Relaxed structures: SrPdAuAsSb

In SrPdAuAsSb, a fraction x of the Sb atoms was replaced by Bi. Every composition used one cell of 20 atoms with 4 of these sites, and the atoms and the lattice relaxed.

SrPdAuAsSb (P4/nmm), relaxed in HSE06:
{"group": "P4/nmm", "origin": 2, "cell": {"a": 4.651, "c": 10.55}, "sites": [["As", "2b", 0.25, 0.75, 0.5], ["Au", "2c", 0.25, 0.25, 0.3806], ["Pd", "2a", 0.25, 0.75, 0], ["Sb", "2c", 0.25, 0.25, 0.1248], ["Sr", "2c", 0.25, 0.25, 0.7454]]}

SrPdAuAsSb (P4/nmm), relaxed in HSEsol:
{"group": "P4/nmm", "origin": 2, "cell": {"a": 4.602, "c": 10.442}, "sites": [["As", "2b", 0.25, 0.75, 0.5], ["Au", "2c", 0.25, 0.25, 0.3808], ["Pd", "2a", 0.25, 0.75, 0], ["Sb", "2c", 0.25, 0.25, 0.125], ["Sr", "2c", 0.25, 0.25, 0.7451]]}

Sr4Pd4Au4As4BiSb3 (I4mm), relaxed in PBEsol:
{"group": "I4mm", "cell": {"a": 6.574, "c": 20.926}, "sites": [["As", "8c", 0.2496, 0.2496, 0.9993], ["Au", "2a", 0, 0, 0.057], ["Au", "2a", 0, 0, 0.5559], ["Au", "4b", 0, 0.5, 0.441], ["Bi", "2a", 0, 0, 0.1911], ["Pd", "8c", 0.2349, 0.2349, 0.7522], ["Sb", "2a", 0, 0, 0.6828], ["Sb", "4b", 0, 0.5, 0.3129], ["Sr", "2a", 0, 0, 0.3775], ["Sr", "2a", 0, 0, 0.8787], ["Sr", "4b", 0, 0.5, 0.1215]]}

Sr4Pd4Au4As4BiSb3 (I4mm), relaxed in HSE06:
{"group": "I4mm", "cell": {"a": 6.624, "c": 21.078}, "sites": [["As", "8c", 0.2496, 0.2496, 0.4994], ["Au", "2a", 0, 0, 0.0562], ["Au", "2a", 0, 0, 0.5573], ["Au", "4b", 0, 0.5, 0.4407], ["Bi", "2a", 0, 0, 0.1907], ["Pd", "8c", 0.2357, 0.2357, 0.7522], ["Sb", "2a", 0, 0, 0.6841], ["Sb", "4b", 0, 0.5, 0.3124], ["Sr", "2a", 0, 0, 0.3773], ["Sr", "2a", 0, 0, 0.8781], ["Sr", "4b", 0, 0.5, 0.1219]]}

Sr4Pd4Au4As4BiSb3 (I4mm), relaxed in HSEsol:
{"group": "I4mm", "cell": {"a": 6.554, "c": 20.86}, "sites": [["As", "8c", 0.25, 0.25, 0.4994], ["Au", "2a", 0, 0, 0.0566], ["Au", "2a", 0, 0, 0.5568], ["Au", "4b", 0, 0.5, 0.4409], ["Bi", "2a", 0, 0, 0.1909], ["Pd", "8c", 0.2355, 0.2355, 0.7521], ["Sb", "2a", 0, 0, 0.6837], ["Sb", "4b", 0, 0.5, 0.3125], ["Sr", "2a", 0, 0, 0.3774], ["Sr", "2a", 0, 0, 0.8781], ["Sr", "4b", 0, 0.5, 0.122]]}

Sr2Pd2Au2As2BiSb (Imma), relaxed in PBEsol:
{"group": "Imma", "cell": {"a": 6.565, "b": 6.659, "c": 20.949}, "sites": [["As", "8f", 0.2498, 0, 0], ["Au", "4e", 0, 0.25, 0.4442], ["Au", "4e", 0, 0.25, 0.9436], ["Bi", "4e", 0, 0.25, 0.3103], ["Pd", "8g", 0.25, 0.0243, 0.75], ["Sb", "4e", 0, 0.25, 0.8165], ["Sr", "4e", 0, 0.25, 0.1211], ["Sr", "4e", 0, 0.25, 0.621]]}

Sr2Pd2Au2As2BiSb (Imma), relaxed in HSE06:
{"group": "Imma", "cell": {"a": 6.625, "b": 6.697, "c": 21.101}, "sites": [["As", "8f", 0.2488, 0, 0.5], ["Au", "4e", 0, 0.25, 0.4425], ["Au", "4e", 0, 0.25, 0.9448], ["Bi", "4e", 0, 0.25, 0.8105], ["Pd", "8g", 0.25, 0.0232, 0.25], ["Sb", "4e", 0, 0.25, 0.3154], ["Sr", "4e", 0, 0.25, 0.1217], ["Sr", "4e", 0, 0.25, 0.6214]]}

Sr2Pd2Au2As2BiSb (Imma), relaxed in HSEsol:
{"group": "Imma", "cell": {"a": 6.55, "b": 6.627, "c": 20.885}, "sites": [["As", "8f", 0.2491, 0, 0.5], ["Au", "4e", 0, 0.25, 0.0555], ["Au", "4e", 0, 0.25, 0.5572], ["Bi", "4e", 0, 0.25, 0.1895], ["Pd", "8g", 0.25, 0.0231, 0.75], ["Sb", "4e", 0, 0.25, 0.6843], ["Sr", "4e", 0, 0.25, 0.3787], ["Sr", "4e", 0, 0.25, 0.8784]]}

Sr4Pd4Au4As4Bi3Sb (I4mm), relaxed in PBEsol:
{"group": "I4mm", "cell": {"a": 6.639, "c": 21.034}, "sites": [["As", "8c", 0.2492, 0.2492, 0.4995], ["Au", "2a", 0, 0, 0.4433], ["Au", "2a", 0, 0, 0.9453], ["Au", "4b", 0, 0.5, 0.0535], ["Bi", "2a", 0, 0, 0.3094], ["Bi", "4b", 0, 0.5, 0.1861], ["Pd", "8c", 0.2345, 0.2345, 0.7522], ["Sb", "2a", 0, 0, 0.819], ["Sr", "2a", 0, 0, 0.1195], ["Sr", "2a", 0, 0, 0.62], ["Sr", "4b", 0, 0.5, 0.3788]]}

Sr4Pd4Au4As4Bi3Sb (I4mm), relaxed in HSE06:
{"group": "I4mm", "cell": {"a": 6.689, "c": 21.178}, "sites": [["As", "8c", 0.2499, 0.2499, 0.4995], ["Au", "2a", 0, 0, 0.444], ["Au", "2a", 0, 0, 0.9439], ["Au", "4b", 0, 0.5, 0.0538], ["Bi", "2a", 0, 0, 0.3098], ["Bi", "4b", 0, 0.5, 0.1866], ["Pd", "8c", 0.2353, 0.2353, 0.7521], ["Sb", "2a", 0, 0, 0.8176], ["Sr", "2a", 0, 0, 0.1198], ["Sr", "2a", 0, 0, 0.6207], ["Sr", "4b", 0, 0.5, 0.3785]]}

Sr4Pd4Au4As4Bi3Sb (I4mm), relaxed in HSEsol:
{"group": "I4mm", "cell": {"a": 6.615, "c": 20.954}, "sites": [["As", "8c", 0.2497, 0.2497, 0.4995], ["Au", "2a", 0, 0, 0.4438], ["Au", "2a", 0, 0, 0.9442], ["Au", "4b", 0, 0.5, 0.0538], ["Bi", "2a", 0, 0, 0.3097], ["Bi", "4b", 0, 0.5, 0.1865], ["Pd", "8c", 0.2353, 0.2353, 0.752], ["Sb", "2a", 0, 0, 0.8179], ["Sr", "2a", 0, 0, 0.1198], ["Sr", "2a", 0, 0, 0.6207], ["Sr", "4b", 0, 0.5, 0.3785]]}

SrPdAuAsBi (P4/nmm), relaxed in r2SCAN:
{"group": "P4/nmm", "origin": 2, "cell": {"a": 4.762, "c": 10.614}, "sites": [["As", "2b", 0.25, 0.75, 0.5], ["Au", "2c", 0.25, 0.25, 0.6044], ["Bi", "2c", 0.25, 0.25, 0.8701], ["Pd", "2a", 0.25, 0.75, 0], ["Sr", "2c", 0.25, 0.25, 0.2616]]}

SrPdAuAsBi (P4/nmm), relaxed in PBEsol:
{"group": "P4/nmm", "origin": 2, "cell": {"a": 4.706, "c": 10.588}, "sites": [["As", "2b", 0.25, 0.75, 0.5], ["Au", "2c", 0.25, 0.25, 0.3935], ["Bi", "2c", 0.25, 0.25, 0.1301], ["Pd", "2a", 0.25, 0.75, 0], ["Sr", "2c", 0.25, 0.25, 0.7396]]}

SrPdAuAsBi (P4/nmm), relaxed in HSE06:
{"group": "P4/nmm", "origin": 2, "cell": {"a": 4.742, "c": 10.656}, "sites": [["As", "2b", 0.25, 0.75, 0.5], ["Au", "2c", 0.25, 0.25, 0.3929], ["Bi", "2c", 0.25, 0.25, 0.129], ["Pd", "2a", 0.25, 0.75, 0], ["Sr", "2c", 0.25, 0.25, 0.7403]]}

SrPdAuAsBi (P4/nmm), relaxed in HSEsol:
{"group": "P4/nmm", "origin": 2, "cell": {"a": 4.69, "c": 10.54}, "sites": [["As", "2b", 0.25, 0.75, 0.5], ["Au", "2c", 0.25, 0.25, 0.6072], ["Bi", "2c", 0.25, 0.25, 0.8708], ["Pd", "2a", 0.25, 0.75, 0], ["Sr", "2c", 0.25, 0.25, 0.2598]]}
